Relaxed structures: TiRhZn

In TiRhZn, every Rh atom was replaced by Cu, Pt or Au. Each began in the structure of TiRhZn, and the atoms and the lattice relaxed within its symmetry.

TiRhZn (P4mm), relaxed in PBEsol (our DFT code):
{"group": "P4mm", "cell": {"a": 2.967, "c": 9.714}, "sites": [["Rh", "1b", 0.5, 0.5, 0.1642], ["Rh", "1b", 0.5, 0.5, 0.8476], ["Ti", "1a", 0, 0, 0.3388], ["Ti", "1a", 0, 0, 0.9991], ["Zn", "1a", 0, 0, 0.682], ["Zn", "1b", 0.5, 0.5, 0.5243]]}

TiRhZn (P4mm), relaxed in SOGGA (VASP):
{"group": "P4mm", "cell": {"a": 2.96, "c": 9.687}, "sites": [["Rh", "1b", 0.5, 0.5, 0.1641], ["Rh", "1b", 0.5, 0.5, 0.8473], ["Ti", "1a", 0, 0, 0.3389], ["Ti", "1a", 0, 0, 0.9992], ["Zn", "1a", 0, 0, 0.6818], ["Zn", "1b", 0.5, 0.5, 0.5247]]}

TiRhZn (P4mm), relaxed in r2SCAN+rVV10 (our DFT code):
{"group": "P4mm", "cell": {"a": 2.98, "c": 9.697}, "sites": [["Rh", "1b", 0.5, 0.5, 0.1632], ["Rh", "1b", 0.5, 0.5, 0.8468], ["Ti", "1a", 0, 0, 0.3403], ["Ti", "1a", 0, 0, 0.9983], ["Zn", "1a", 0, 0, 0.6817], ["Zn", "1b", 0.5, 0.5, 0.5258]]}

TiRhZn (P4mm), relaxed in HISS (our DFT code):
{"group": "P4mm", "cell": {"a": 2.978, "c": 9.788}, "sites": [["Rh", "1b", 0.5, 0.5, 0.1597], ["Rh", "1b", 0.5, 0.5, 0.8521], ["Ti", "1a", 0, 0, 0.3378], ["Ti", "1a", 0, 0, 0.9986], ["Zn", "1a", 0, 0, 0.6872], ["Zn", "1b", 0.5, 0.5, 0.5206]]}

TiRhZn (P4mm), relaxed in HSE06 (our DFT code):
{"group": "P4mm", "cell": {"a": 2.991, "c": 9.802}, "sites": [["Rh", "1b", 0.5, 0.5, 0.1611], ["Rh", "1b", 0.5, 0.5, 0.8528], ["Ti", "1a", 0, 0, 0.337], ["Ti", "1a", 0, 0, 0.9986], ["Zn", "1a", 0, 0, 0.6866], ["Zn", "1b", 0.5, 0.5, 0.5199]]}

TiCuZn (P4mm), relaxed in PBEsol (our DFT code):
{"group": "P4mm", "cell": {"a": 2.738, "c": 10.941}, "sites": [["Cu", "1b", 0.5, 0.5, 0.1724], ["Cu", "1b", 0.5, 0.5, 0.8351], ["Ti", "1a", 0, 0, 0.0038], ["Ti", "1a", 0, 0, 0.3394], ["Zn", "1a", 0, 0, 0.6859], ["Zn", "1b", 0.5, 0.5, 0.5195]]}

TiCuZn (P4mm), relaxed in SOGGA (VASP):
{"group": "P4mm", "cell": {"a": 2.731, "c": 10.931}, "sites": [["Cu", "1b", 0.5, 0.5, 0.1725], ["Cu", "1b", 0.5, 0.5, 0.8348], ["Ti", "1a", 0, 0, 0.0037], ["Ti", "1a", 0, 0, 0.3397], ["Zn", "1a", 0, 0, 0.6854], ["Zn", "1b", 0.5, 0.5, 0.5198]]}

TiCuZn (P4mm), relaxed in r2SCAN+rVV10 (our DFT code):
{"group": "P4mm", "cell": {"a": 2.776, "c": 10.747}, "sites": [["Cu", "1b", 0.5, 0.5, 0.1718], ["Cu", "1b", 0.5, 0.5, 0.8334], ["Ti", "1a", 0, 0, 0.0019], ["Ti", "1a", 0, 0, 0.3406], ["Zn", "1a", 0, 0, 0.6865], ["Zn", "1b", 0.5, 0.5, 0.5218]]}

TiCuZn (P4mm), relaxed in HISS (our DFT code):
{"group": "P4mm", "cell": {"a": 2.874, "c": 10.345}, "sites": [["Cu", "1b", 0.5, 0.5, 0.1708], ["Cu", "1b", 0.5, 0.5, 0.8357], ["Ti", "1a", 0, 0, 0.0029], ["Ti", "1a", 0, 0, 0.3396], ["Zn", "1a", 0, 0, 0.6879], ["Zn", "1b", 0.5, 0.5, 0.5191]]}

TiPtZn (P4mm), relaxed in PBEsol (our DFT code):
{"group": "P4mm", "cell": {"a": 2.808, "c": 11.106}, "sites": [["Pt", "1b", 0.5, 0.5, 0.1763], ["Pt", "1b", 0.5, 0.5, 0.8364], ["Ti", "1a", 0, 0, 0.0039], ["Ti", "1a", 0, 0, 0.3468], ["Zn", "1a", 0, 0, 0.6748], ["Zn", "1b", 0.5, 0.5, 0.5178]]}

TiPtZn (P4mm), relaxed in SOGGA (VASP):
{"group": "P4mm", "cell": {"a": 2.796, "c": 11.098}, "sites": [["Pt", "1b", 0.5, 0.5, 0.1761], ["Pt", "1b", 0.5, 0.5, 0.8364], ["Ti", "1a", 0, 0, 0.0039], ["Ti", "1a", 0, 0, 0.3466], ["Zn", "1a", 0, 0, 0.6749], ["Zn", "1b", 0.5, 0.5, 0.5181]]}

TiPtZn (P4mm), relaxed in r2SCAN+rVV10 (our DFT code):
{"group": "P4mm", "cell": {"a": 2.824, "c": 11.053}, "sites": [["Pt", "1b", 0.5, 0.5, 0.1764], ["Pt", "1b", 0.5, 0.5, 0.8349], ["Ti", "1a", 0, 0, 0.0033], ["Ti", "1a", 0, 0, 0.3482], ["Zn", "1a", 0, 0, 0.674], ["Zn", "1b", 0.5, 0.5, 0.5192]]}

TiPtZn (P4mm), relaxed in HISS (our DFT code):
{"group": "P4mm", "cell": {"a": 2.828, "c": 11.12}, "sites": [["Pt", "1b", 0.5, 0.5, 0.1735], ["Pt", "1b", 0.5, 0.5, 0.8386], ["Ti", "1a", 0, 0, 0.0043], ["Ti", "1a", 0, 0, 0.3462], ["Zn", "1a", 0, 0, 0.6774], ["Zn", "1b", 0.5, 0.5, 0.5159]]}

TiPtZn (P4mm), relaxed in HSE06 (our DFT code):
{"group": "P4mm", "cell": {"a": 2.835, "c": 11.177}, "sites": [["Pt", "1b", 0.5, 0.5, 0.1748], ["Pt", "1b", 0.5, 0.5, 0.839], ["Ti", "1a", 0, 0, 0.0048], ["Ti", "1a", 0, 0, 0.3444], ["Zn", "1a", 0, 0, 0.6779], ["Zn", "1b", 0.5, 0.5, 0.5151]]}

TiAuZn (P4mm), spin-polarized, relaxed in PBEsol (our DFT code):
{"group": "P4mm", "cell": {"a": 2.916, "c": 10.952}, "sites": [["Au", "1b", 0.5, 0.5, 0.1805], ["Au", "1b", 0.5, 0.5, 0.8309], ["Ti", "1a", 0, 0, 0.0041], ["Ti", "1a", 0, 0, 0.3557], ["Zn", "1a", 0, 0, 0.6662], ["Zn", "1b", 0.5, 0.5, 0.5186]]}

TiAuZn (P4mm), spin-polarized, relaxed in SOGGA (VASP):
{"group": "P4mm", "cell": {"a": 2.903, "c": 10.936}, "sites": [["Au", "1b", 0.5, 0.5, 0.1803], ["Au", "1b", 0.5, 0.5, 0.8306], ["Ti", "1a", 0, 0, 0.004], ["Ti", "1a", 0, 0, 0.3553], ["Zn", "1a", 0, 0, 0.6666], ["Zn", "1b", 0.5, 0.5, 0.5191]]}

TiAuZn (P4mm), spin-polarized, relaxed in r2SCAN+rVV10 (our DFT code):
{"group": "P4mm", "cell": {"a": 2.936, "c": 10.98}, "sites": [["Au", "1b", 0.5, 0.5, 0.18], ["Au", "1b", 0.5, 0.5, 0.8288], ["Ti", "1a", 0, 0, 0.0029], ["Ti", "1a", 0, 0, 0.356], ["Zn", "1a", 0, 0, 0.6668], ["Zn", "1b", 0.5, 0.5, 0.5214]]}

TiAuZn (P4mm), spin-polarized, relaxed in HISS (our DFT code):
{"group": "P4mm", "cell": {"a": 2.939, "c": 11.26}, "sites": [["Au", "1b", 0.5, 0.5, 0.1786], ["Au", "1b", 0.5, 0.5, 0.8304], ["Ti", "1a", 0, 0, 0.0034], ["Ti", "1a", 0, 0, 0.3526], ["Zn", "1a", 0, 0, 0.6707], ["Zn", "1b", 0.5, 0.5, 0.5203]]}

TiAuZn (P4mm), spin-polarized, relaxed in HSE06 (our DFT code):
{"group": "P4mm", "cell": {"a": 2.938, "c": 11.267}, "sites": [["Au", "1b", 0.5, 0.5, 0.179], ["Au", "1b", 0.5, 0.5, 0.8323], ["Ti", "1a", 0, 0, 0.004], ["Ti", "1a", 0, 0, 0.3519], ["Zn", "1a", 0, 0, 0.6709], ["Zn", "1b", 0.5, 0.5, 0.5179]]}

TiCuZn (P4mm), held on the lattice of TiRhZn, spin-polarized, relaxed in r2SCAN (our DFT code):
{"group": "P4mm", "cell": {"a": 2.989, "c": 9.741}, "sites": [["Cu", "1b", 0.5, 0.5, 0.1675], ["Cu", "1b", 0.5, 0.5, 0.8355], ["Ti", "1a", 0, 0, 0.0028], ["Ti", "1a", 0, 0, 0.337], ["Zn", "1a", 0, 0, 0.6905], ["Zn", "1b", 0.5, 0.5, 0.5227]]}

TiCuZn (P4mm), held on the lattice of TiRhZn, spin-polarized, relaxed in PBEsol (our DFT code):
{"group": "P4mm", "cell": {"a": 2.967, "c": 9.714}, "sites": [["Cu", "1b", 0.5, 0.5, 0.1687], ["Cu", "1b", 0.5, 0.5, 0.8375], ["Ti", "1a", 0, 0, 0.0017], ["Ti", "1a", 0, 0, 0.3391], ["Zn", "1a", 0, 0, 0.6889], ["Zn", "1b", 0.5, 0.5, 0.5201]]}

TiCuZn (P4mm), held on the lattice of TiRhZn, spin-polarized, relaxed in SOGGA (VASP):
{"group": "P4mm", "cell": {"a": 2.96, "c": 9.687}, "sites": [["Cu", "1b", 0.5, 0.5, 0.1688], ["Cu", "1b", 0.5, 0.5, 0.8369], ["Ti", "1a", 0, 0, 0.0017], ["Ti", "1a", 0, 0, 0.3395], ["Zn", "1a", 0, 0, 0.6883], ["Zn", "1b", 0.5, 0.5, 0.5208]]}

TiCuZn (P4mm), held on the lattice of TiRhZn, spin-polarized, relaxed in r2SCAN+rVV10 (our DFT code):
{"group": "P4mm", "cell": {"a": 2.98, "c": 9.697}, "sites": [["Cu", "1b", 0.5, 0.5, 0.1676], ["Cu", "1b", 0.5, 0.5, 0.8351], ["Ti", "1a", 0, 0, 0.0025], ["Ti", "1a", 0, 0, 0.3376], ["Zn", "1a", 0, 0, 0.69], ["Zn", "1b", 0.5, 0.5, 0.5233]]}

TiCuZn (P4mm), held on the lattice of TiRhZn, spin-polarized, relaxed in HISS (our DFT code) (doubtful):
{"group": "P4mm", "cell": {"a": 2.978, "c": 9.79}, "sites": [["Cu", "1b", 0.5, 0.5, 0.1643], ["Cu", "1b", 0.5, 0.5, 0.8355], ["Ti", "1a", 0, 0, 0.0097], ["Ti", "1a", 0, 0, 0.3291], ["Zn", "1a", 0, 0, 0.694], ["Zn", "1b", 0.5, 0.5, 0.5235]]}

TiCuZn (P4mm), held on the lattice of TiRhZn, spin-polarized, relaxed in HSE06 (our DFT code):
{"group": "P4mm", "cell": {"a": 2.992, "c": 9.801}, "sites": [["Cu", "1b", 0.5, 0.5, 0.1653], ["Cu", "1b", 0.5, 0.5, 0.8395], ["Ti", "1a", 0, 0, 0.0065], ["Ti", "1a", 0, 0, 0.3321], ["Zn", "1a", 0, 0, 0.6934], ["Zn", "1b", 0.5, 0.5, 0.5192]]}
